Monoclinic HfTi2VO8 from first principles

The starting structure is that of TiO2 (P4_2/mnm), with 1/4 of the Ti replaced by V and 1/4 of the Ti replaced by Hf in one ordered arrangement.

How was it computed?
The geometry is from PBEsol (VASP, 520 eV cutoff) under symmetry constraints. Single-point runs followed with r2SCAN (VASP). Values from the machine-learned potential PET-OMat-S follow a separate relaxation.

Computing times, on virtual CPUs of a shared server
Method | k-points | One run
PBEsol (VASP) | 7×11×4 | 4.1 min on 8 CPUs
r2SCAN (VASP) | 7×11×4 | 10 min on 6 CPUs
PET-OMat-S | n/a | under 1 s on 1 CPU
One run is the wall time to compute the 12-atom cell from scratch, at fixed geometry with those k-points, plus any analysis of its bands, orbitals and charges, which differs between methods.

The spins were started parallel, and another order may lie lower.

Where are the atoms?
The crystal is monoclinic (P2/m). Its primitive cell in POSCAR format:
HfTi2VO8
1.0
4.6197 0 -0.0028
0 3.0011 0
-0.0057 0 9.2541
O Ti V Hf
8 2 1 1
Direct
0.6912 0.5 0.3355
0.8118 0 0.0937
0.2109 0 0.3957
0.3024 0.5 0.1435
0.6976 0.5 0.8565
0.7891 0 0.6043
0.1882 0 0.9063
0.3088 0.5 0.6645
0.5005 0 0.2399
0.4995 0 0.7601
0 0.5 0
0 0.5 0.5

Hf has 6 O at 2.03 to 2.09 Å; Ti has 6 O at 1.95 to 1.98 Å; V has 6 O at 1.93 to 1.94 Å.

What is known of its stability?
At 0 K, PET-OMat-S finds it unstable, with imaginary vibration at the zone centre (down to 132i cm⁻¹).

What does the calculation predict?
Band gap (eV): PBEsol gives 0.00, r2SCAN gives 0.35
Formation energy (eV/atom): PBEsol gives −3.044
Spin moment per atom (μB): PBEsol gives 0.08, r2SCAN gives 0.08
Volume per atom (Å³): PBEsol gives 10.69, PET-OMat-S gives 11.10

It has no band gap in PBEsol.